Relaxed structures: In2GaBAs4

In In2GaBAs4, a fraction x of the In atoms was replaced by Al. Every composition used one cell of 8 atoms with 2 of these sites, and the atoms and the lattice relaxed.

In2GaBAs4 (Pmm2), relaxed in HSE06 (our DFT code):
{"group": "Pmm2", "cell": {"a": 3.96, "b": 7.949, "c": 5.807}, "sites": [["As", "1c", 0.5, 0, 0.8219], ["As", "1d", 0.5, 0.5, 0.7476], ["As", "2g", 0, 0.2228, 0.2114], ["B", "1a", 0, 0, 0.0133], ["Ga", "1b", 0, 0.5, 0.9923], ["In", "2h", 0.5, 0.2295, 0.501]]}

In2GaBAs4 (Pmm2), relaxed in PBEsol+D4 (our DFT code):
{"group": "Pmm2", "cell": {"a": 3.916, "b": 7.869, "c": 5.76}, "sites": [["As", "1c", 0.5, 0, 0.8244], ["As", "1d", 0.5, 0.5, 0.7473], ["As", "2g", 0, 0.2231, 0.21], ["B", "1a", 0, 0, 0.0123], ["Ga", "1b", 0, 0.5, 0.9933], ["In", "2h", 0.5, 0.2285, 0.5014]]}

In2GaBAs4 (Pmm2), relaxed in r2SCAN+rVV10 (VASP):
{"group": "Pmm2", "cell": {"a": 3.952, "b": 7.925, "c": 5.796}, "sites": [["As", "1c", 0.5, 0, 0.8212], ["As", "1d", 0.5, 0.5, 0.7489], ["As", "2g", 0, 0.2238, 0.2111], ["B", "1a", 0, 0, 0.013], ["Ga", "1b", 0, 0.5, 0.9928], ["In", "2h", 0.5, 0.2299, 0.5009]]}

In2GaBAs4 (Pmm2), relaxed in HSEsol (our DFT code):
{"group": "Pmm2", "cell": {"a": 3.922, "b": 7.877, "c": 5.759}, "sites": [["As", "1c", 0.5, 0, 0.8215], ["As", "1d", 0.5, 0.5, 0.7482], ["As", "2g", 0, 0.2232, 0.2113], ["B", "1a", 0, 0, 0.0122], ["Ga", "1b", 0, 0.5, 0.9933], ["In", "2h", 0.5, 0.2298, 0.5011]]}

In2GaBAs4 (Pmm2), relaxed in AM05 (SIESTA):
{"group": "Pmm2", "cell": {"a": 3.982, "b": 7.999, "c": 5.831}, "sites": [["As", "1c", 0.5, 0, 0.8225], ["As", "1d", 0.5, 0.5, 0.7472], ["As", "2g", 0, 0.223, 0.2112], ["B", "1a", 0, 0, 0.0126], ["Ga", "1b", 0, 0.5, 0.9928], ["In", "2h", 0.5, 0.229, 0.5012]]}

AlInGaBAs4 (Pm), relaxed in HSE06 (our DFT code):
{"group": "Pm", "cell": {"a": 5.657, "b": 3.892, "c": 7.833, "beta": 90.05}, "sites": [["Al", "1b", 0.4987, 0.5, 0.231], ["As", "1a", 0.7625, 0, 0.2214], ["As", "1a", 0.7969, 0, 0.7764], ["As", "1b", 0.1875, 0.5, 0.0139], ["As", "1b", 0.2625, 0.5, 0.4878], ["B", "1a", 0.9888, 0, 0.0061], ["Ga", "1a", 0.0052, 0, 0.4935], ["In", "1b", 0.4978, 0.5, 0.7699]]}

AlInGaBAs4 (Pm), relaxed in PBEsol (GPAW):
{"group": "Pm", "cell": {"a": 5.652, "b": 3.887, "c": 7.822, "beta": 90.07}, "sites": [["Al", "1b", 0.4991, 0.5, 0.23], ["As", "1a", 0.7634, 0, 0.2204], ["As", "1a", 0.7961, 0, 0.7767], ["As", "1b", 0.1852, 0.5, 0.0139], ["As", "1b", 0.2649, 0.5, 0.4885], ["B", "1a", 0.9892, 0, 0.0055], ["Ga", "1a", 0.0049, 0, 0.4934], ["In", "1b", 0.4973, 0.5, 0.7716]]}

AlInGaBAs4 (Pm), relaxed in PBEsol+D4 (our DFT code):
{"group": "Pm", "cell": {"a": 5.617, "b": 3.852, "c": 7.752, "beta": 90.08}, "sites": [["Al", "1b", 0.4994, 0.5, 0.2305], ["As", "1a", 0.7637, 0, 0.221], ["As", "1a", 0.7978, 0, 0.7757], ["As", "1b", 0.1852, 0.5, 0.0148], ["As", "1b", 0.2626, 0.5, 0.488], ["B", "1a", 0.9899, 0, 0.0056], ["Ga", "1a", 0.0044, 0, 0.4931], ["In", "1b", 0.497, 0.5, 0.7714]]}

AlInGaBAs4 (Pm), relaxed in r2SCAN+rVV10 (VASP):
{"group": "Pm", "cell": {"a": 5.644, "b": 3.886, "c": 7.815, "beta": 90.07}, "sites": [["Al", "1b", 0.4989, 0.5, 0.232], ["As", "1a", 0.7616, 0, 0.2221], ["As", "1a", 0.7975, 0, 0.775], ["As", "1b", 0.1887, 0.5, 0.0146], ["As", "1b", 0.2615, 0.5, 0.4877], ["B", "1a", 0.9889, 0, 0.006], ["Ga", "1a", 0.0053, 0, 0.4927], ["In", "1b", 0.4978, 0.5, 0.7698]]}

AlInGaBAs4 (Pm), relaxed in MS1 (VASP):
{"group": "Pm", "cell": {"a": 5.667, "b": 3.912, "c": 7.856, "beta": 90.03}, "sites": [["Al", "1b", 0.502, 0.5, 0.2314], ["As", "1a", 0.2026, 0, 0.7759], ["As", "1a", 0.2389, 0, 0.2214], ["As", "1b", 0.7374, 0.5, 0.4888], ["As", "1b", 0.8131, 0.5, 0.0142], ["B", "1a", 0.0124, 0, 0.0063], ["Ga", "1a", 0.9926, 0, 0.4915], ["In", "1b", 0.501, 0.5, 0.7705]]}

AlInGaBAs4 (Pm), relaxed in HSEsol (our DFT code):
{"group": "Pm", "cell": {"a": 5.619, "b": 3.859, "c": 7.768, "beta": 90.06}, "sites": [["Al", "1b", 0.499, 0.5, 0.2312], ["As", "1a", 0.7636, 0, 0.2217], ["As", "1a", 0.7965, 0, 0.776], ["As", "1b", 0.1875, 0.5, 0.0136], ["As", "1b", 0.2616, 0.5, 0.4882], ["B", "1a", 0.9898, 0, 0.0058], ["Ga", "1a", 0.0045, 0, 0.4937], ["In", "1b", 0.4976, 0.5, 0.7698]]}

AlInGaBAs4 (Pm), relaxed in AM05 (SIESTA):
{"group": "Pm", "cell": {"a": 5.683, "b": 3.913, "c": 7.871, "beta": 90.04}, "sites": [["Al", "1b", 0.4991, 0.5, 0.2305], ["As", "1a", 0.7625, 0, 0.2216], ["As", "1a", 0.7965, 0, 0.7761], ["As", "1b", 0.1869, 0.5, 0.0142], ["As", "1b", 0.2628, 0.5, 0.4878], ["B", "1a", 0.9894, 0, 0.0059], ["Ga", "1a", 0.0052, 0, 0.4934], ["In", "1b", 0.4975, 0.5, 0.7705]]}

Al2GaBAs4 (Pmm2), relaxed in HSE06 (our DFT code):
{"group": "Pmm2", "cell": {"a": 3.829, "b": 7.715, "c": 5.519}, "sites": [["Al", "2h", 0.5, 0.2319, 0.5012], ["As", "1c", 0.5, 0, 0.8032], ["As", "1d", 0.5, 0.5, 0.728], ["As", "2g", 0, 0.2223, 0.23], ["B", "1a", 0, 0, 0.0091], ["Ga", "1b", 0, 0.5, 0.9973]]}

Al2GaBAs4 (Pmm2), relaxed in PBEsol (GPAW):
{"group": "Pmm2", "cell": {"a": 3.828, "b": 7.717, "c": 5.525}, "sites": [["Al", "2h", 0.5, 0.2308, 0.5014], ["As", "1c", 0.5, 0, 0.8051], ["As", "1d", 0.5, 0.5, 0.7264], ["As", "2g", 0, 0.2215, 0.2296], ["B", "1a", 0, 0, 0.0086], ["Ga", "1b", 0, 0.5, 0.9979]]}

Al2GaBAs4 (Pmm2), relaxed in PBEsol+D4 (our DFT code):
{"group": "Pmm2", "cell": {"a": 3.792, "b": 7.644, "c": 5.484}, "sites": [["Al", "2h", 0.5, 0.2312, 0.5014], ["As", "1c", 0.5, 0, 0.8048], ["As", "1d", 0.5, 0.5, 0.7283], ["As", "2g", 0, 0.2222, 0.229], ["B", "1a", 0, 0, 0.0079], ["Ga", "1b", 0, 0.5, 0.9984]]}

Al2GaBAs4 (Pmm2), relaxed in MS1 (VASP):
{"group": "Pmm2", "cell": {"a": 3.852, "b": 7.75, "c": 5.527}, "sites": [["Al", "2h", 0.5, 0.2322, 0.5012], ["As", "1c", 0.5, 0, 0.8031], ["As", "1d", 0.5, 0.5, 0.7283], ["As", "2g", 0, 0.2226, 0.2305], ["B", "1a", 0, 0, 0.0102], ["Ga", "1b", 0, 0.5, 0.9949]]}

Al2GaBAs4 (Pmm2), relaxed in HSEsol (our DFT code):
{"group": "Pmm2", "cell": {"a": 3.8, "b": 7.659, "c": 5.488}, "sites": [["Al", "2h", 0.5, 0.232, 0.5013], ["As", "1c", 0.5, 0, 0.8034], ["As", "1d", 0.5, 0.5, 0.7293], ["As", "2g", 0, 0.2226, 0.2293], ["B", "1a", 0, 0, 0.0083], ["Ga", "1b", 0, 0.5, 0.9979]]}
